Computed properties of Pt4S2Se3Te3 (Pm)

The starting structure is that of PtSe2 (P-3m1), with 3/8 of the Se replaced by Te and 1/4 of the Se replaced by S in one ordered arrangement.

Method
Structure relaxed by r2SCAN+D3(BJ) in our DFT code. Also run on that structure: the hybrid HISS (our DFT code). Relaxed separately: rVV10 (our DFT code) and the hybrid HSE06+D3(BJ) (our DFT code).

Computing times, on virtual CPUs of a shared AMD EPYC server
Method | k-points | One run
r2SCAN+D3(BJ) (our DFT code) | 7×9×3 | 2.4 min on 2 CPUs
r2SCAN+D3(BJ) (VASP) | 7×9×3 | not given
rVV10 (our DFT code) | 7×9×3 | 1.7 min on 2 CPUs
r2SCAN (VASP) | 7×9×3 | not given
HISS (our DFT code) | 7×9×3 | 94 s on 12 CPUs
HSE06+D3(BJ) (our DFT code) | 7×9×3 | 1.7 min on 12 CPUs
One run is the wall time to compute the 12-atom cell from scratch, at fixed geometry with those k-points, plus any analysis of its bands, orbitals and charges, which differs between methods.

The formation energy's elemental references include the S8 molecule. HSE06+D3(BJ) (our DFT code): In tests on layered crystals, this functional made a layer's own lattice about 1% too small, and put the layers about 3% too close. HISS tends to make a metal's bands too wide and its moments too large, so a GGA is often nearer to measurement. HSE06+D3(BJ) tends to make a metal's bands too wide and its moments too large, so a GGA is often nearer to measurement. HISS is a doubly range-separated hybrid on PBE, with exact exchange only at middle range. The density of states is a broadened average over interpolated bands, and can be 20% or more from the value at the Fermi level itself.

Properties
Property | r2SCAN+D3(BJ) | rVV10 | HISS | HSE06+D3(BJ)
Formation energy (eV/atom) | −0.423 | −0.353 | n/a | −0.468
Density of states within 0.4 eV of E_F (states/eV per atom) | 0.26 | 0.32 | 0.17 | 0.20

Structure
data_Pt4S2Se3Te3
_symmetry_space_group_name_H-M 'Pm'
_symmetry_Int_Tables_number 6
_cell_length_a 5.166
_cell_length_b 3.817
_cell_length_c 13.17
_cell_angle_alpha 90
_cell_angle_beta 90.56
_cell_angle_gamma 90
loop_
_atom_site_label
_atom_site_fract_x
_atom_site_fract_y
_atom_site_fract_z
S1 0.7916 0.5 0.1606
S2 0.2141 0.5 0.8356
Se1 0.7579 0 0.4127
Se2 0.2269 0 0.5897
Se3 0.7377 0 0.9193
Te1 0.289 0 0.0776
Te2 0.2812 0.5 0.3349
Te3 0.7097 0.5 0.6698
Pt1 0.0023 0.5 0.9967
Pt2 0.0118 0 0.245
Pt3 0.9929 0.5 0.5015
Pt4 0.985 0 0.7566